Relaxed structures: LaZn

In LaZn, every La atom was replaced by Y or Au. Each began in the structure of LaZn, and the atoms and the lattice relaxed within its symmetry.

AuZn (Pm-3m), relaxed in LDA (Quantum ESPRESSO):
{"group": "Pm-3m", "cell": {"a": 3.091}, "sites": [["Au", "1a", 0, 0, 0], ["Zn", "1b", 0.5, 0.5, 0.5]]}

YZn (Pm-3m), held on the lattice of LaZn, relaxed in PBEsol (VASP):
{"group": "Pm-3m", "cell": {"a": 3.688}, "sites": [["Y", "1a", 0, 0, 0], ["Zn", "1b", 0.5, 0.5, 0.5]]}

YZn (Pm-3m), held on the lattice of LaZn, relaxed in LDA (Quantum ESPRESSO):
{"group": "Pm-3m", "cell": {"a": 3.64}, "sites": [["Y", "1a", 0, 0, 0], ["Zn", "1b", 0.5, 0.5, 0.5]]}
